Relaxed structures: NbCrS5

Sheets with different numbers of layers were taken from layered NbCrS5, stacked as in the bulk. Each sheet stands free in vacuum, and its atoms and in-plane lattice relaxed.

NbCrS5 (P21/m), spin-polarized, relaxed in r2SCAN+rVV10:
{"group": "P2_1/m", "cell": {"a": 8.685, "b": 3.392, "c": 9.888, "beta": 115.79}, "sites": [["Cr", "2e", 0.323, 0.25, 0.3983], ["Nb", "2e", 0.0903, 0.25, 0.8603], ["S", "2e", 0.1193, 0.25, 0.1344], ["S", "2e", 0.1374, 0.75, 0.4132], ["S", "2e", 0.2223, 0.75, 0.7525], ["S", "2e", 0.3259, 0.75, 0.984], ["S", "2e", 0.4866, 0.75, 0.3502]]}

NbCrS5 (P21/m), spin-polarized, relaxed in rVV10:
{"group": "P2_1/m", "cell": {"a": 8.772, "b": 3.422, "c": 9.955, "beta": 115.89}, "sites": [["Cr", "2e", 0.3246, 0.25, 0.4014], ["Nb", "2e", 0.0912, 0.25, 0.86], ["S", "2e", 0.1198, 0.25, 0.1358], ["S", "2e", 0.1405, 0.75, 0.4158], ["S", "2e", 0.2237, 0.75, 0.7506], ["S", "2e", 0.3283, 0.75, 0.984], ["S", "2e", 0.4848, 0.75, 0.3489]]}

A sheet of NbCrS5 (P21/m), 1 layer, spin-polarized, relaxed in r2SCAN+rVV10:
14
Lattice="3.3822 0 0 0 9.8362 0 0 0 20.4402" pbc="T T F"
S 0.846 0.747 6.582
S 0.846 8.725 7.45
S 2.537 3.06 8.091
Nb 2.537 0.522 8.432
S 0.846 5.887 9.127
Cr 0.846 3.651 9.659
S 0.846 1.27 10.119
S 2.537 8.566 10.321
Cr 2.537 6.185 10.781
S 2.537 3.949 11.313
Nb 0.846 9.314 12.008
S 0.846 6.776 12.349
S 2.537 1.112 12.99
S 2.537 9.089 13.858

A sheet of NbCrS5 (P21/m), 1 layer, spin-polarized, relaxed in rVV10:
14
Lattice="3.4079 0 0 0 9.8707 0 0 0 20.4402" pbc="T T F"
S 0.852 0.738 6.516
S 0.852 8.728 7.39
S 2.556 3.095 8.069
Nb 2.556 0.509 8.403
S 0.852 5.929 9.125
Cr 0.852 3.691 9.631
S 0.852 1.285 10.106
S 2.556 8.586 10.335
Cr 2.556 6.179 10.81
S 2.556 3.942 11.316
Nb 0.852 9.361 12.037
S 0.852 6.776 12.372
S 2.556 1.143 13.05
S 2.556 9.132 13.925

A sheet of NbCrS5 (P21/m), 2 layers, spin-polarized, relaxed in r2SCAN+rVV10:
28
Lattice="3.3866 0 0 0 9.8769 0 0 0 28.3043" pbc="T T F"
S 0.847 0.767 6.592
S 0.847 8.787 7.463
S 2.54 3.089 8.102
Nb 2.54 0.545 8.441
S 0.847 5.934 9.169
Cr 0.847 3.68 9.668
S 0.847 1.295 10.12
S 2.54 8.626 10.339
Cr 2.54 6.245 10.818
S 2.54 3.999 11.325
Nb 0.847 9.395 12.022
S 0.847 6.864 12.382
S 2.54 1.173 12.901
S 2.54 9.24 13.892
S 0.847 4.477 14.412
S 0.847 2.667 15.404
S 2.54 6.854 15.922
Nb 2.54 4.322 16.282
S 0.847 9.718 16.98
Cr 0.847 7.473 17.487
S 0.847 5.091 17.965
S 2.54 2.545 18.184
Cr 2.54 0.16 18.637
S 2.54 7.784 19.135
Nb 0.847 3.295 19.863
S 0.847 0.751 20.203
S 2.54 4.931 20.842
S 2.54 3.073 21.712

A sheet of NbCrS5 (P21/m), 2 layers, spin-polarized, relaxed in rVV10:
28
Lattice="3.4148 0 0 0 9.9291 0 0 0 28.3043" pbc="T T F"
S 0.854 0.751 6.493
S 0.854 8.8 7.373
S 2.561 3.117 8.047
Nb 2.561 0.526 8.378
S 0.854 5.971 9.126
Cr 0.854 3.716 9.607
S 0.854 1.302 10.074
S 2.561 8.651 10.313
Cr 2.561 6.242 10.801
S 2.561 3.996 11.292
Nb 0.854 9.442 12.012
S 0.854 6.865 12.363
S 2.561 1.188 12.912
S 2.561 9.284 13.918
S 0.854 4.506 14.387
S 0.854 2.673 15.393
S 2.561 6.924 15.941
Nb 2.561 4.347 16.292
S 0.854 9.794 17.012
Cr 0.854 7.547 17.503
S 0.854 5.139 17.991
S 2.561 2.559 18.23
Cr 2.561 0.145 18.698
S 2.561 7.819 19.178
Nb 0.854 3.335 19.926
S 0.854 0.743 20.257
S 2.561 4.989 20.931
S 2.561 3.11 21.812
